Relaxed structures: VRe

The crystal structure of VRe was changed from Imma to P21/m, CuPt type or CsCl type. The composition was held, and the atoms and the lattice relaxed within each structure's symmetry.

VRe (Imma), relaxed in SOGGA (VASP):
{"group": "Imma", "cell": {"a": 2.998, "b": 4.217, "c": 8.565}, "sites": [["Re", "4e", 0, 0.25, 0.623], ["V", "4e", 0, 0.25, 0.1267]]}

VRe (Imma), relaxed in revTPSS (VASP):
{"group": "Imma", "cell": {"a": 3.007, "b": 4.232, "c": 8.588}, "sites": [["Re", "4e", 0, 0.25, 0.377], ["V", "4e", 0, 0.25, 0.8732]]}

VRe (P21/m), relaxed in r2SCAN (our DFT code):
{"group": "P2_1/m", "cell": {"a": 2.653, "b": 4.284, "c": 4.984, "beta": 100.71}, "sites": [["Re", "2e", 0.3705, 0.75, 0.1315], ["V", "2e", 0.1283, 0.25, 0.3768]]}

VRe (P21/m), relaxed in PBEsol (our DFT code):
{"group": "P2_1/m", "cell": {"a": 2.641, "b": 4.262, "c": 4.956, "beta": 100.69}, "sites": [["Re", "2e", 0.3695, 0.75, 0.1313], ["V", "2e", 0.1265, 0.25, 0.3773]]}

VRe (P21/m), relaxed in SOGGA (VASP):
{"group": "P2_1/m", "cell": {"a": 2.633, "b": 4.254, "c": 4.949, "beta": 100.68}, "sites": [["Re", "2e", 0.3696, 0.75, 0.1308], ["V", "2e", 0.126, 0.25, 0.3776]]}

VRe (R-3m), unstable to distortion according to a learned potential, relaxed in r2SCAN (our DFT code):
{"group": "R-3m", "cell": {"a": 2.859, "c": 12.084}, "sites": [["Re", "3b", 0, 0, 0.5], ["V", "3a", 0, 0, 0]]}

VRe (R-3m), unstable to distortion according to a learned potential, relaxed in PBEsol (our DFT code):
{"group": "R-3m", "cell": {"a": 2.841, "c": 12.042}, "sites": [["Re", "3b", 0, 0, 0.5], ["V", "3a", 0, 0, 0]]}

VRe (R-3m), unstable to distortion according to a learned potential, relaxed in SOGGA (VASP):
{"group": "R-3m", "cell": {"a": 2.831, "c": 12.059}, "sites": [["Re", "3b", 0, 0, 0.5], ["V", "3a", 0, 0, 0]]}

VRe (Pm-3m), relaxed in r2SCAN (our DFT code):
{"group": "Pm-3m", "cell": {"a": 3.021}, "sites": [["Re", "1b", 0.5, 0.5, 0.5], ["V", "1a", 0, 0, 0]]}

VRe (Pm-3m), relaxed in PBEsol (our DFT code):
{"group": "Pm-3m", "cell": {"a": 3.005}, "sites": [["Re", "1b", 0.5, 0.5, 0.5], ["V", "1a", 0, 0, 0]]}

VRe (Pm-3m), relaxed in SOGGA (VASP):
{"group": "Pm-3m", "cell": {"a": 3.0}, "sites": [["Re", "1b", 0.5, 0.5, 0.5], ["V", "1a", 0, 0, 0]]}

VRe (Pm-3m), relaxed in revTPSS (VASP):
{"group": "Pm-3m", "cell": {"a": 3.01}, "sites": [["Re", "1b", 0.5, 0.5, 0.5], ["V", "1a", 0, 0, 0]]}
